Relaxed structures: SrCaTi2N4

In SrCaTi2N4, every Ti atom was replaced by Zr, Sn or Hf. Each began in the structure of SrCaTi2N4, and the atoms and the lattice relaxed within its symmetry.

SrCaTi2N4 (P4mm), relaxed in r2SCAN (our DFT code):
{"group": "P4mm", "cell": {"a": 3.834, "c": 7.604}, "sites": [["Ca", "1b", 0.5, 0.5, 0.3118], ["N", "1a", 0, 0, 0.3313], ["N", "1b", 0.5, 0.5, 0.9914], ["N", "2c", 0, 0.5, 0.6619], ["Sr", "1a", 0, 0, 0.0001], ["Ti", "1a", 0, 0, 0.5709], ["Ti", "1b", 0.5, 0.5, 0.7497]]}

SrCaTi2N4 (P4mm), relaxed in LDA (VASP):
{"group": "P4mm", "cell": {"a": 3.782, "c": 7.476}, "sites": [["Ca", "1b", 0.5, 0.5, 0.3127], ["N", "1a", 0, 0, 0.3295], ["N", "1b", 0.5, 0.5, 0.9934], ["N", "2c", 0, 0.5, 0.662], ["Sr", "1a", 0, 0, 0.9989], ["Ti", "1a", 0, 0, 0.5717], ["Ti", "1b", 0.5, 0.5, 0.7489]]}

SrCaTi2N4 (P4mm), relaxed in vdW-DF2 (VASP):
{"group": "P4mm", "cell": {"a": 3.905, "c": 7.772}, "sites": [["Ca", "1b", 0.5, 0.5, 0.3094], ["N", "1a", 0, 0, 0.3312], ["N", "1b", 0.5, 0.5, 0.9919], ["N", "2c", 0, 0.5, 0.662], ["Sr", "1a", 0, 0, 0.0021], ["Ti", "1a", 0, 0, 0.5702], ["Ti", "1b", 0.5, 0.5, 0.7502]]}

SrCaTi2N4 (P4mm), relaxed in r2SCAN+D3(BJ)-ATM (our DFT code):
{"group": "P4mm", "cell": {"a": 3.824, "c": 7.577}, "sites": [["Ca", "1b", 0.5, 0.5, 0.3121], ["N", "1a", 0, 0, 0.3306], ["N", "1b", 0.5, 0.5, 0.9921], ["N", "2c", 0, 0.5, 0.6618], ["Sr", "1a", 0, 0, 0], ["Ti", "1a", 0, 0, 0.5707], ["Ti", "1b", 0.5, 0.5, 0.7499]]}

SrCaTi2N4 (P4mm), relaxed in r2SCAN0 (our DFT code):
{"group": "P4mm", "cell": {"a": 3.816, "c": 7.576}, "sites": [["Ca", "1b", 0.5, 0.5, 0.3123], ["N", "1a", 0, 0, 0.3324], ["N", "1b", 0.5, 0.5, 0.99], ["N", "2c", 0, 0.5, 0.6617], ["Sr", "1a", 0, 0, 0.0002], ["Ti", "1a", 0, 0, 0.5707], ["Ti", "1b", 0.5, 0.5, 0.7501]]}

SrCaZr2N4 (P4mm), relaxed in PBEsol (our DFT code):
{"group": "P4mm", "cell": {"a": 3.983, "c": 8.173}, "sites": [["Ca", "1b", 0.5, 0.5, 0.2898], ["N", "1a", 0, 0, 0.3178], ["N", "1b", 0.5, 0.5, 0.0058], ["N", "2c", 0, 0.5, 0.6627], ["Sr", "1a", 0, 0, 0.0186], ["Zr", "1a", 0, 0, 0.563], ["Zr", "1b", 0.5, 0.5, 0.7586]]}

SrCaZr2N4 (P4mm), relaxed in r2SCAN (our DFT code):
{"group": "P4mm", "cell": {"a": 4.012, "c": 8.224}, "sites": [["Ca", "1b", 0.5, 0.5, 0.289], ["N", "1a", 0, 0, 0.3188], ["N", "1b", 0.5, 0.5, 0.0048], ["N", "2c", 0, 0.5, 0.6629], ["Sr", "1a", 0, 0, 0.0189], ["Zr", "1a", 0, 0, 0.563], ["Zr", "1b", 0.5, 0.5, 0.7586]]}

SrCaZr2N4 (P4mm), relaxed in LDA (VASP):
{"group": "P4mm", "cell": {"a": 3.951, "c": 8.131}, "sites": [["Ca", "1b", 0.5, 0.5, 0.2897], ["N", "1a", 0, 0, 0.3168], ["N", "1b", 0.5, 0.5, 0.0069], ["N", "2c", 0, 0.5, 0.6628], ["Sr", "1a", 0, 0, 0.0184], ["Zr", "1a", 0, 0, 0.5625], ["Zr", "1b", 0.5, 0.5, 0.7592]]}

SrCaZr2N4 (P4mm), relaxed in r2SCAN+D3(BJ)-ATM (our DFT code):
{"group": "P4mm", "cell": {"a": 4.0, "c": 8.202}, "sites": [["Ca", "1b", 0.5, 0.5, 0.2894], ["N", "1a", 0, 0, 0.3182], ["N", "1b", 0.5, 0.5, 0.0054], ["N", "2c", 0, 0.5, 0.6629], ["Sr", "1a", 0, 0, 0.0186], ["Zr", "1a", 0, 0, 0.5627], ["Zr", "1b", 0.5, 0.5, 0.7589]]}

SrCaZr2N4 (P4mm), relaxed in r2SCAN0 (our DFT code):
{"group": "P4mm", "cell": {"a": 3.994, "c": 8.209}, "sites": [["Ca", "1b", 0.5, 0.5, 0.2889], ["N", "1a", 0, 0, 0.3197], ["N", "1b", 0.5, 0.5, 0.0037], ["N", "2c", 0, 0.5, 0.6628], ["Sr", "1a", 0, 0, 0.0193], ["Zr", "1a", 0, 0, 0.5629], ["Zr", "1b", 0.5, 0.5, 0.7588]]}

SrCaSn2N4 (P4mm), unstable to distortion according to a learned potential, relaxed in PBEsol (our DFT code):
{"group": "P4mm", "cell": {"a": 3.928, "c": 8.316}, "sites": [["Ca", "1b", 0.5, 0.5, 0.2854], ["N", "1a", 0, 0, 0.309], ["N", "1b", 0.5, 0.5, 0.0148], ["N", "2c", 0, 0.5, 0.6635], ["Sn", "1a", 0, 0, 0.5525], ["Sn", "1b", 0.5, 0.5, 0.77], ["Sr", "1a", 0, 0, 0.0204]]}

SrCaSn2N4 (P4mm), unstable to distortion according to a learned potential, relaxed in r2SCAN (our DFT code):
{"group": "P4mm", "cell": {"a": 3.939, "c": 8.334}, "sites": [["Ca", "1b", 0.5, 0.5, 0.286], ["N", "1a", 0, 0, 0.3112], ["N", "1b", 0.5, 0.5, 0.0127], ["N", "2c", 0, 0.5, 0.6636], ["Sn", "1a", 0, 0, 0.5539], ["Sn", "1b", 0.5, 0.5, 0.7685], ["Sr", "1a", 0, 0, 0.0195]]}

SrCaSn2N4 (P4mm), unstable to distortion according to a learned potential, relaxed in LDA (VASP):
{"group": "P4mm", "cell": {"a": 3.893, "c": 8.258}, "sites": [["Ca", "1b", 0.5, 0.5, 0.2854], ["N", "1a", 0, 0, 0.3086], ["N", "1b", 0.5, 0.5, 0.0153], ["N", "2c", 0, 0.5, 0.6636], ["Sn", "1a", 0, 0, 0.5521], ["Sn", "1b", 0.5, 0.5, 0.7704], ["Sr", "1a", 0, 0, 0.02]]}

SrCaSn2N4 (P4mm), unstable to distortion according to a learned potential, relaxed in r2SCAN+D3(BJ)-ATM (our DFT code):
{"group": "P4mm", "cell": {"a": 3.928, "c": 8.308}, "sites": [["Ca", "1b", 0.5, 0.5, 0.2866], ["N", "1a", 0, 0, 0.3107], ["N", "1b", 0.5, 0.5, 0.0131], ["N", "2c", 0, 0.5, 0.6636], ["Sn", "1a", 0, 0, 0.5537], ["Sn", "1b", 0.5, 0.5, 0.7687], ["Sr", "1a", 0, 0, 0.0191]]}

SrCaSn2N4 (P4mm), unstable to distortion according to a learned potential, relaxed in r2SCAN0 (our DFT code):
{"group": "P4mm", "cell": {"a": 3.91, "c": 8.29}, "sites": [["Ca", "1b", 0.5, 0.5, 0.2864], ["N", "1a", 0, 0, 0.3131], ["N", "1b", 0.5, 0.5, 0.0106], ["N", "2c", 0, 0.5, 0.6634], ["Sn", "1a", 0, 0, 0.5552], ["Sn", "1b", 0.5, 0.5, 0.7674], ["Sr", "1a", 0, 0, 0.0196]]}

SrCaHf2N4 (P4mm), relaxed in PBEsol (our DFT code):
{"group": "P4mm", "cell": {"a": 3.963, "c": 8.107}, "sites": [["Ca", "1b", 0.5, 0.5, 0.2908], ["Hf", "1a", 0, 0, 0.565], ["Hf", "1b", 0.5, 0.5, 0.7567], ["N", "1a", 0, 0, 0.3196], ["N", "1b", 0.5, 0.5, 0.0037], ["N", "2c", 0, 0.5, 0.6626], ["Sr", "1a", 0, 0, 0.0181]]}

SrCaHf2N4 (P4mm), relaxed in LDA (VASP):
{"group": "P4mm", "cell": {"a": 3.924, "c": 8.053}, "sites": [["Ca", "1b", 0.5, 0.5, 0.291], ["Hf", "1a", 0, 0, 0.5648], ["Hf", "1b", 0.5, 0.5, 0.757], ["N", "1a", 0, 0, 0.3191], ["N", "1b", 0.5, 0.5, 0.0043], ["N", "2c", 0, 0.5, 0.6626], ["Sr", "1a", 0, 0, 0.0176]]}

SrCaHf2N4 (P4mm), relaxed in vdW-DF2 (VASP):
{"group": "P4mm", "cell": {"a": 4.058, "c": 8.328}, "sites": [["Ca", "1b", 0.5, 0.5, 0.2877], ["Hf", "1a", 0, 0, 0.5646], ["Hf", "1b", 0.5, 0.5, 0.7569], ["N", "1a", 0, 0, 0.3214], ["N", "1b", 0.5, 0.5, 0.0022], ["N", "2c", 0, 0.5, 0.6627], ["Sr", "1a", 0, 0, 0.0206]]}

SrCaHf2N4 (P4mm), relaxed in r2SCAN+D3(BJ)-ATM (our DFT code):
{"group": "P4mm", "cell": {"a": 3.975, "c": 8.131}, "sites": [["Ca", "1b", 0.5, 0.5, 0.2907], ["Hf", "1a", 0, 0, 0.5648], ["Hf", "1b", 0.5, 0.5, 0.7569], ["N", "1a", 0, 0, 0.3204], ["N", "1b", 0.5, 0.5, 0.0029], ["N", "2c", 0, 0.5, 0.6627], ["Sr", "1a", 0, 0, 0.0179]]}

SrCaHf2N4 (P4mm), relaxed in r2SCAN0 (our DFT code):
{"group": "P4mm", "cell": {"a": 3.972, "c": 8.159}, "sites": [["Ca", "1b", 0.5, 0.5, 0.2897], ["Hf", "1a", 0, 0, 0.5646], ["Hf", "1b", 0.5, 0.5, 0.7572], ["N", "1a", 0, 0, 0.3213], ["N", "1b", 0.5, 0.5, 0.0018], ["N", "2c", 0, 0.5, 0.6627], ["Sr", "1a", 0, 0, 0.019]]}

SrCaZr2N4 (P4mm), held on the lattice of SrCaTi2N4, relaxed in HSE06 (our DFT code):
{"group": "P4mm", "cell": {"a": 3.822, "c": 7.599}, "sites": [["Ca", "1b", 0.5, 0.5, 0.3033], ["N", "1a", 0, 0, 0.3054], ["N", "1b", 0.5, 0.5, 0.0183], ["N", "2c", 0, 0.5, 0.6619], ["Sr", "1a", 0, 0, 0.0068], ["Zr", "1a", 0, 0, 0.5576], ["Zr", "1b", 0.5, 0.5, 0.7638]]}

SrCaZr2N4 (P4mm), held on the lattice of SrCaTi2N4, relaxed in PBEsol (our DFT code):
{"group": "P4mm", "cell": {"a": 3.812, "c": 7.549}, "sites": [["Ca", "1b", 0.5, 0.5, 0.3054], ["N", "1a", 0, 0, 0.303], ["N", "1b", 0.5, 0.5, 0.0209], ["N", "2c", 0, 0.5, 0.6619], ["Sr", "1a", 0, 0, 0.0045], ["Zr", "1a", 0, 0, 0.5574], ["Zr", "1b", 0.5, 0.5, 0.7639]]}

SrCaZr2N4 (P4mm), held on the lattice of SrCaTi2N4, relaxed in r2SCAN (our DFT code):
{"group": "P4mm", "cell": {"a": 3.834, "c": 7.605}, "sites": [["Ca", "1b", 0.5, 0.5, 0.3039], ["N", "1a", 0, 0, 0.3045], ["N", "1b", 0.5, 0.5, 0.0195], ["N", "2c", 0, 0.5, 0.662], ["Sr", "1a", 0, 0, 0.0057], ["Zr", "1a", 0, 0, 0.5574], ["Zr", "1b", 0.5, 0.5, 0.7639]]}

SrCaZr2N4 (P4mm), held on the lattice of SrCaTi2N4, relaxed in LDA (VASP):
{"group": "P4mm", "cell": {"a": 3.782, "c": 7.475}, "sites": [["Ca", "1b", 0.5, 0.5, 0.3071], ["N", "1a", 0, 0, 0.3013], ["N", "1b", 0.5, 0.5, 0.0229], ["N", "2c", 0, 0.5, 0.662], ["Sr", "1a", 0, 0, 0.0024], ["Zr", "1a", 0, 0, 0.5566], ["Zr", "1b", 0.5, 0.5, 0.7648]]}

SrCaZr2N4 (P4mm), held on the lattice of SrCaTi2N4, relaxed in r2SCAN+D3(BJ)-ATM (our DFT code):
{"group": "P4mm", "cell": {"a": 3.824, "c": 7.577}, "sites": [["Ca", "1b", 0.5, 0.5, 0.3048], ["N", "1a", 0, 0, 0.3037], ["N", "1b", 0.5, 0.5, 0.0203], ["N", "2c", 0, 0.5, 0.662], ["Sr", "1a", 0, 0, 0.005], ["Zr", "1a", 0, 0, 0.557], ["Zr", "1b", 0.5, 0.5, 0.7643]]}

SrCaZr2N4 (P4mm), held on the lattice of SrCaTi2N4, relaxed in r2SCAN0 (our DFT code):
{"group": "P4mm", "cell": {"a": 3.816, "c": 7.576}, "sites": [["Ca", "1b", 0.5, 0.5, 0.3039], ["N", "1a", 0, 0, 0.3052], ["N", "1b", 0.5, 0.5, 0.0186], ["N", "2c", 0, 0.5, 0.6619], ["Sr", "1a", 0, 0, 0.0059], ["Zr", "1a", 0, 0, 0.5573], ["Zr", "1b", 0.5, 0.5, 0.7642]]}
